Relaxed structures: BaAu2P4

Biaxial strain was applied to BaAu2P4 in the (010) plane. Positive strain is tensile. The atoms and the rest of the lattice relaxed, so that the only stress is the imposed one.

BaAu2P4 (Fddd), relaxed in N12 (VASP):
{"group": "Fddd", "origin": 2, "cell": {"a": 6.436, "b": 8.885, "c": 21.959}, "sites": [["Au", "16g", 0.125, 0.125, 0.4614], ["Ba", "8b", 0.125, 0.125, 0.625], ["P", "32h", 0.0624, 0.0111, 0.0462]]}

BaAu2P4 (Fddd), relaxed in HISS (our DFT code):
{"group": "Fddd", "origin": 2, "cell": {"a": 6.341, "b": 9.148, "c": 22.538}, "sites": [["Au", "16g", 0.125, 0.125, 0.4594], ["Ba", "8b", 0.125, 0.125, 0.625], ["P", "32h", 0.0627, 0.0135, 0.0452]]}

BaAu2P4 (Fddd), -1% biaxial strain in the (010) plane, relaxed in HSE06 (our DFT code):
{"group": "Fddd", "origin": 2, "cell": {"a": 6.338, "b": 9.22, "c": 22.259}, "sites": [["Au", "16g", 0.125, 0.125, 0.4592], ["Ba", "8b", 0.125, 0.125, 0.625], ["P", "32h", 0.0626, 0.0135, 0.0461]]}

BaAu2P4 (Fddd), -1% biaxial strain in the (010) plane, relaxed in PBEsol (our DFT code):
{"group": "Fddd", "origin": 2, "cell": {"a": 6.487, "b": 8.849, "c": 21.223}, "sites": [["Au", "16g", 0.125, 0.125, 0.4613], ["Ba", "8b", 0.125, 0.125, 0.625], ["P", "32h", 0.0633, 0.0088, 0.0485]]}

BaAu2P4 (Fddd), -1% biaxial strain in the (010) plane, relaxed in r2SCAN (our DFT code):
{"group": "Fddd", "origin": 2, "cell": {"a": 6.391, "b": 9.185, "c": 22.06}, "sites": [["Au", "16g", 0.125, 0.125, 0.4597], ["Ba", "8b", 0.125, 0.125, 0.625], ["P", "32h", 0.064, 0.0128, 0.0465]]}

BaAu2P4 (Fddd), -1% biaxial strain in the (010) plane, relaxed in N12 (VASP):
{"group": "Fddd", "origin": 2, "cell": {"a": 6.372, "b": 9.005, "c": 21.739}, "sites": [["Au", "16g", 0.125, 0.125, 0.4604], ["Ba", "8b", 0.125, 0.125, 0.625], ["P", "32h", 0.0625, 0.0123, 0.0467]]}

BaAu2P4 (Fddd), -1% biaxial strain in the (010) plane, relaxed in HISS (our DFT code):
{"group": "Fddd", "origin": 2, "cell": {"a": 6.277, "b": 9.259, "c": 22.313}, "sites": [["Au", "16g", 0.125, 0.125, 0.4585], ["Ba", "8b", 0.125, 0.125, 0.625], ["P", "32h", 0.0628, 0.0145, 0.0456]]}

BaAu2P4 (Fddd), +1% biaxial strain in the (010) plane, relaxed in HSE06 (our DFT code):
{"group": "Fddd", "origin": 2, "cell": {"a": 6.466, "b": 8.994, "c": 22.709}, "sites": [["Au", "16g", 0.125, 0.125, 0.4612], ["Ba", "8b", 0.125, 0.125, 0.625], ["P", "32h", 0.0627, 0.0113, 0.0452]]}

BaAu2P4 (Fddd), +1% biaxial strain in the (010) plane, relaxed in PBEsol (our DFT code):
{"group": "Fddd", "origin": 2, "cell": {"a": 6.619, "b": 8.619, "c": 21.651}, "sites": [["Au", "16g", 0.125, 0.125, 0.4637], ["Ba", "8b", 0.125, 0.125, 0.625], ["P", "32h", 0.0638, 0.0062, 0.0475]]}

BaAu2P4 (Fddd), +1% biaxial strain in the (010) plane, relaxed in r2SCAN (our DFT code):
{"group": "Fddd", "origin": 2, "cell": {"a": 6.52, "b": 8.966, "c": 22.505}, "sites": [["Au", "16g", 0.125, 0.125, 0.4617], ["Ba", "8b", 0.125, 0.125, 0.625], ["P", "32h", 0.0642, 0.0107, 0.0456]]}

BaAu2P4 (Fddd), +1% biaxial strain in the (010) plane, relaxed in N12 (VASP):
{"group": "Fddd", "origin": 2, "cell": {"a": 6.501, "b": 8.769, "c": 22.178}, "sites": [["Au", "16g", 0.125, 0.125, 0.4624], ["Ba", "8b", 0.125, 0.125, 0.625], ["P", "32h", 0.0625, 0.0099, 0.0458]]}

BaAu2P4 (Fddd), +1% biaxial strain in the (010) plane, relaxed in HISS (our DFT code):
{"group": "Fddd", "origin": 2, "cell": {"a": 6.404, "b": 9.042, "c": 22.764}, "sites": [["Au", "16g", 0.125, 0.125, 0.4604], ["Ba", "8b", 0.125, 0.125, 0.625], ["P", "32h", 0.0628, 0.0125, 0.0448]]}

BaAu2P4 (Fddd), +2% biaxial strain in the (010) plane, relaxed in HSE06 (our DFT code):
{"group": "Fddd", "origin": 2, "cell": {"a": 6.53, "b": 8.888, "c": 22.934}, "sites": [["Au", "16g", 0.125, 0.125, 0.4622], ["Ba", "8b", 0.125, 0.125, 0.625], ["P", "32h", 0.0629, 0.0102, 0.0448]]}

BaAu2P4 (Fddd), +2% biaxial strain in the (010) plane, relaxed in PBEsol (our DFT code):
{"group": "Fddd", "origin": 2, "cell": {"a": 6.684, "b": 8.513, "c": 21.866}, "sites": [["Au", "16g", 0.125, 0.125, 0.4648], ["Ba", "8b", 0.125, 0.125, 0.625], ["P", "32h", 0.0643, 0.005, 0.047]]}

BaAu2P4 (Fddd), +2% biaxial strain in the (010) plane, relaxed in r2SCAN (our DFT code):
{"group": "Fddd", "origin": 2, "cell": {"a": 6.585, "b": 8.863, "c": 22.728}, "sites": [["Au", "16g", 0.125, 0.125, 0.4627], ["Ba", "8b", 0.125, 0.125, 0.625], ["P", "32h", 0.0646, 0.0096, 0.0451]]}

BaAu2P4 (Fddd), +2% biaxial strain in the (010) plane, relaxed in N12 (VASP):
{"group": "Fddd", "origin": 2, "cell": {"a": 6.565, "b": 8.658, "c": 22.398}, "sites": [["Au", "16g", 0.125, 0.125, 0.4635], ["Ba", "8b", 0.125, 0.125, 0.625], ["P", "32h", 0.0628, 0.0087, 0.0453]]}

BaAu2P4 (Fddd), +2% biaxial strain in the (010) plane, relaxed in HISS (our DFT code):
{"group": "Fddd", "origin": 2, "cell": {"a": 6.467, "b": 8.937, "c": 22.989}, "sites": [["Au", "16g", 0.125, 0.125, 0.4613], ["Ba", "8b", 0.125, 0.125, 0.625], ["P", "32h", 0.063, 0.0115, 0.0443]]}

BaAu2P4 (Fddd), +2% biaxial strain in the (010) plane, other dimensions held, relaxed in HSE06 (our DFT code):
{"group": "Fddd", "origin": 2, "cell": {"a": 6.53, "b": 9.102, "c": 22.934}, "sites": [["Au", "16g", 0.125, 0.125, 0.4619], ["Ba", "8b", 0.125, 0.125, 0.625], ["P", "32h", 0.0653, 0.0119, 0.0445]]}

BaAu2P4 (Fddd), +2% biaxial strain in the (010) plane, other dimensions held, relaxed in PBEsol (our DFT code):
{"group": "Fddd", "origin": 2, "cell": {"a": 6.684, "b": 8.731, "c": 21.866}, "sites": [["Au", "16g", 0.125, 0.125, 0.4643], ["Ba", "8b", 0.125, 0.125, 0.625], ["P", "32h", 0.0666, 0.0069, 0.0467]]}

BaAu2P4 (Fddd), +2% biaxial strain in the (010) plane, other dimensions held, relaxed in r2SCAN (our DFT code):
{"group": "Fddd", "origin": 2, "cell": {"a": 6.585, "b": 9.073, "c": 22.728}, "sites": [["Au", "16g", 0.125, 0.125, 0.4624], ["Ba", "8b", 0.125, 0.125, 0.625], ["P", "32h", 0.0668, 0.0113, 0.0449]]}

BaAu2P4 (Fddd), +2% biaxial strain in the (010) plane, other dimensions held, relaxed in N12 (VASP):
{"group": "Fddd", "origin": 2, "cell": {"a": 6.565, "b": 8.884, "c": 22.398}, "sites": [["Au", "16g", 0.125, 0.125, 0.463], ["Ba", "8b", 0.125, 0.125, 0.625], ["P", "32h", 0.0653, 0.0106, 0.0451]]}

BaAu2P4 (Fddd), +2% biaxial strain in the (010) plane, other dimensions held, relaxed in HISS (our DFT code):
{"group": "Fddd", "origin": 2, "cell": {"a": 6.467, "b": 9.148, "c": 22.989}, "sites": [["Au", "16g", 0.125, 0.125, 0.4611], ["Ba", "8b", 0.125, 0.125, 0.625], ["P", "32h", 0.0654, 0.0131, 0.0441]]}
